Relaxed structures: NiCu2Al2

The outermost plane of Al on both faces of a (010) film of NiCu2Al2 was replaced by Ga, In or Sn. The film has 20 atoms in its cell. They relaxed, at the in-plane lattice that an earlier step gave it.

A (010) film of NiCu2Al2, about 7 Å thick ({001} on the underlying tetragonal axes), relaxed in PBEsol (our DFT code):
20
Lattice="5.9067 -0.0036 0 -0.1536 5.8373 0 0 0 18.3073" pbc="T T F"
Al 4.077 0.485 6.5
Cu 0.522 1.728 6.526
Al 2.973 2.965 6.495
Cu 1.637 5.217 6.596
Ni 5.183 4.183 6.7
Al 0.12 0.026 8.291
Ni 2.346 1.263 8.252
Cu 4.667 2.296 8.275
Al 0.969 3.426 8.267
Cu 3.394 4.662 8.302
Al 3.999 0.506 10.041
Cu 0.517 1.745 10.005
Al 2.997 2.942 10.016
Cu 1.637 5.216 10.032
Ni 5.223 4.18 10.056
Ni 2.306 1.266 11.607
Cu 4.667 2.296 11.711
Al 0.097 0.048 11.813
Al 1.047 3.405 11.808
Cu 3.399 4.645 11.781

A (010) film of NiCu2Al2, about 7 Å thick ({001} on the underlying tetragonal axes), relaxed in SG4 (VASP):
20
Lattice="5.9067 -0.0036 0 -0.1536 5.8373 0 0 0 18.3073" pbc="T T F"
Al 4.077 0.489 6.495
Cu 0.523 1.735 6.507
Al 2.973 2.96 6.488
Cu 1.638 5.215 6.577
Ni 5.182 4.181 6.684
Al 0.119 0.025 8.284
Ni 2.344 1.259 8.253
Cu 4.667 2.298 8.274
Al 0.973 3.427 8.264
Cu 3.394 4.661 8.3
Al 4.003 0.507 10.044
Cu 0.517 1.745 10.007
Al 2.995 2.942 10.023
Cu 1.637 5.219 10.033
Ni 5.221 4.176 10.054
Ni 2.305 1.264 11.624
Cu 4.668 2.295 11.73
Al 0.097 0.043 11.819
Al 1.047 3.41 11.812
Cu 3.4 4.651 11.8

A (010) film of NiCu2Al2, about 7 Å thick ({001} on the underlying tetragonal axes), with Ga for the outermost Al, relaxed in PBEsol (our DFT code):
20
Lattice="5.9067 -0.0036 0 -0.1536 5.8373 0 0 0 18.3175" pbc="T T F"
Ga 4.089 0.515 6.446
Cu 0.521 1.738 6.528
Ga 2.982 2.92 6.453
Cu 1.655 5.229 6.599
Ni 5.174 4.171 6.701
Al 0.105 0.03 8.278
Ni 2.329 1.259 8.295
Cu 4.665 2.301 8.305
Al 0.98 3.426 8.254
Cu 3.389 4.665 8.3
Cu 0.513 1.748 10.017
Al 2.981 2.947 10.039
Ni 5.206 4.175 10.023
Cu 1.635 5.221 10.012
Al 4.01 0.505 10.064
Ni 2.297 1.254 11.617
Cu 4.685 2.308 11.718
Cu 3.397 4.655 11.789
Ga 0.105 0.003 11.865
Ga 1.059 3.435 11.871

A (010) film of NiCu2Al2, about 7 Å thick ({001} on the underlying tetragonal axes), with Ga for the outermost Al, relaxed in SG4 (VASP):
20
Lattice="5.9067 -0.0036 0 -0.1536 5.8373 0 0 0 18.3175" pbc="T T F"
Ga 4.088 0.52 6.443
Ga 2.979 2.919 6.444
Cu 0.521 1.742 6.511
Cu 1.657 5.224 6.582
Ni 5.173 4.17 6.684
Al 0.103 0.029 8.273
Ni 2.329 1.254 8.29
Cu 4.665 2.304 8.303
Al 0.982 3.426 8.252
Cu 3.391 4.663 8.298
Cu 0.515 1.746 10.019
Al 2.98 2.945 10.045
Ni 5.206 4.171 10.028
Cu 1.634 5.224 10.014
Al 4.012 0.506 10.066
Ni 2.297 1.254 11.634
Cu 4.687 2.304 11.735
Cu 3.398 4.659 11.807
Ga 0.102 0.003 11.873
Ga 1.058 3.441 11.874

A (010) film of NiCu2Al2, about 7 Å thick ({001} on the underlying tetragonal axes), with In for the outermost Al, relaxed in PBEsol (our DFT code):
20
Lattice="5.9067 -0.0036 0 -0.1536 5.8373 0 0 0 18.3175" pbc="T T F"
In 4.183 0.413 5.943
In 2.91 2.978 6.079
Cu 0.538 1.763 6.527
Cu 1.579 5.332 6.577
Ni 5.292 4.076 6.689
Cu 3.389 4.684 8.223
Al 0.065 0.045 8.276
Cu 4.632 2.287 8.285
Al 0.999 3.421 8.29
Ni 2.301 1.253 8.355
Al 4.029 0.501 10.027
Al 2.942 2.962 10.041
Ni 5.178 4.17 9.962
Cu 1.602 5.208 10.032
Cu 0.512 1.767 10.094
Ni 2.416 1.159 11.628
Cu 4.609 2.411 11.741
Cu 3.415 4.68 11.791
In 0.034 0.061 12.239
In 1.153 3.333 12.374

A (010) film of NiCu2Al2, about 7 Å thick ({001} on the underlying tetragonal axes), with In for the outermost Al, relaxed in SG4 (VASP):
20
Lattice="5.9067 -0.0036 0 -0.1536 5.8373 0 0 0 18.3175" pbc="T T F"
In 4.178 0.415 5.951
In 2.912 2.983 6.075
Cu 0.537 1.764 6.51
Cu 1.574 5.331 6.558
Ni 5.294 4.075 6.672
Cu 3.39 4.681 8.225
Al 0.064 0.042 8.273
Ni 2.305 1.249 8.344
Cu 4.633 2.29 8.281
Al 1.002 3.422 8.285
Al 4.032 0.502 10.032
Al 2.941 2.959 10.045
Ni 5.181 4.166 9.974
Cu 1.603 5.211 10.037
Cu 0.514 1.764 10.092
Ni 2.418 1.158 11.646
Cu 4.604 2.41 11.76
Cu 3.413 4.681 11.807
In 0.035 0.066 12.242
In 1.148 3.336 12.366

A (010) film of NiCu2Al2, about 7 Å thick ({001} on the underlying tetragonal axes), with Sn for the outermost Al, relaxed in PBEsol (our DFT code):
20
Lattice="5.9067 -0.0036 0 -0.1536 5.8373 0 0 0 18.3175" pbc="T T F"
Sn 4.176 0.418 6.029
Sn 2.861 3.027 6.016
Cu 0.535 1.765 6.528
Cu 1.567 5.321 6.59
Ni 5.295 4.082 6.665
Cu 3.404 4.639 8.249
Al 0.078 0.028 8.289
Ni 2.348 1.258 8.279
Cu 4.63 2.296 8.258
Al 0.995 3.417 8.302
Al 4.025 0.496 10.016
Al 2.955 2.945 10.029
Ni 5.224 4.175 10.038
Cu 0.528 1.722 10.068
Cu 1.6 5.217 10.059
Ni 2.418 1.165 11.653
Cu 4.597 2.401 11.728
Cu 3.411 4.682 11.789
Sn 5.891 0.107 12.302
Sn 1.146 3.339 12.288

A (010) film of NiCu2Al2, about 7 Å thick ({001} on the underlying tetragonal axes), with Sn for the outermost Al, relaxed in SG4 (VASP):
20
Lattice="5.9067 -0.0036 0 -0.1536 5.8373 0 0 0 18.3175" pbc="T T F"
Sn 4.172 0.421 6.034
Sn 2.868 3.029 6.018
Cu 0.535 1.766 6.51
Ni 5.293 4.08 6.647
Cu 1.562 5.319 6.571
Cu 3.404 4.642 8.249
Al 0.077 0.026 8.286
Ni 2.349 1.252 8.272
Cu 4.631 2.298 8.254
Al 0.998 3.418 8.295
Al 4.028 0.497 10.022
Al 2.953 2.943 10.032
Ni 5.225 4.169 10.045
Cu 0.527 1.725 10.068
Cu 1.601 5.219 10.063
Ni 2.416 1.163 11.671
Cu 4.592 2.399 11.747
Cu 3.412 4.683 11.808
Sn 5.898 0.109 12.3
Sn 1.142 3.342 12.284
